Crystal record: CaV2O6 (P-31m)

CaV2O6 was modelled from SrV2O6 (P-31m) by replacing Sr by Ca.

The geometry is from HSE06 (VASP, 520 eV cutoff) under symmetry constraints. Single-point runs followed with RPA@r2SCAN (VASP). Values from r2SCAN (VASP) follow a separate relaxation.

Computing times, on virtual CPUs of a shared Intel Xeon server
Method | k-points | One run
HSE06 (VASP) | 3×3×3 | not given
r2SCAN (VASP) | 6×6×5 | not given
r2SCAN+rVV10 (VASP) | 6×6×5 | not given
TM (VASP) | 6×6×5 | not given
B3LYP (VASP) | 3×3×3 | not given
RPA@r2SCAN (VASP) | n/a | not given
PBEsol+DMFT (w2dynamics) | 10×10×10 | 12 min on 8 CPUs
One run is the wall time to compute the 9-atom cell from scratch, at fixed geometry with those k-points, plus any analysis of its bands, orbitals and charges, which differs between methods. Semilocal runs correct the energies, forces and stresses of HSE06 (VASP) and B3LYP (VASP) for a coarse k-mesh, and a single run's time leaves them out. The RPA's time for a cell covers about twenty starts of its program, on the primitive cell and several k-meshes, which count as one run. DMFT's k-points and times are for primitive cells, which can have fewer atoms, and one run covers its bands and all the iterations of its loop.

A machine-learned potential finds that this structure, once disturbed, distorts and gains at least 36 meV per atom. The RPA's numerical error is about 5 meV per atom in a crystal with a clear gap and 15 in one without, or at times three times that, so it doesn't resolve smaller differences. The HSE06 k-mesh is coarse, which can put its gap about 0.05 eV off.

Property | HSE06 | r2SCAN | RPA@r2SCAN
Band gap (eV) | 3.13 | 2.04 | n/a
Formation energy (eV/atom) | −2.598 | −2.773 | −2.564
Volume per atom (Å³) | 11.76 | 11.79 | n/a
Harmonic-mean hole mass (m_e) | n/a | 1.50 | n/a

In HSE06 the gap is indirect; the valence edge is mainly O p; the conduction edge is mainly V d. Dynamical mean-field theory (PBEsol+DMFT in w2dynamics; U = 5.8 eV and J = 0.64 eV on V d; a static U of 8 eV on O p) describes the paramagnet at 600 K. Such results depend on U and J, and a gap is typically 0.6 eV off. The paramagnet is an insulator, whose states are 3% V d just below the gap and 84% just above. It has a gap of about 2.4 eV and no large unscreened d moment.

A sample of this composition has been made, with a cell that fits C2/m (Lakshminarasimhan et al., 2022).

At 0 K, the machine-learned potential MACE-MPA-0 finds it unstable, with imaginary vibration at the zone centre (down to 200i cm⁻¹).

data_CaV2O6
_symmetry_space_group_name_H-M 'P-31m'
_symmetry_Int_Tables_number 162
_cell_length_a 4.91
_cell_length_b 4.91
_cell_length_c 5.07
_cell_angle_alpha 90
_cell_angle_beta 90
_cell_angle_gamma 120
loop_
_atom_site_label
_atom_site_fract_x
_atom_site_fract_y
_atom_site_fract_z
O1 0 0.3812 0.2948
V1 0.3333 0.6667 0.5
Ca1 0 0 0

Ca has 6 O at 2.40 Å; V has 6 O at 1.85 Å.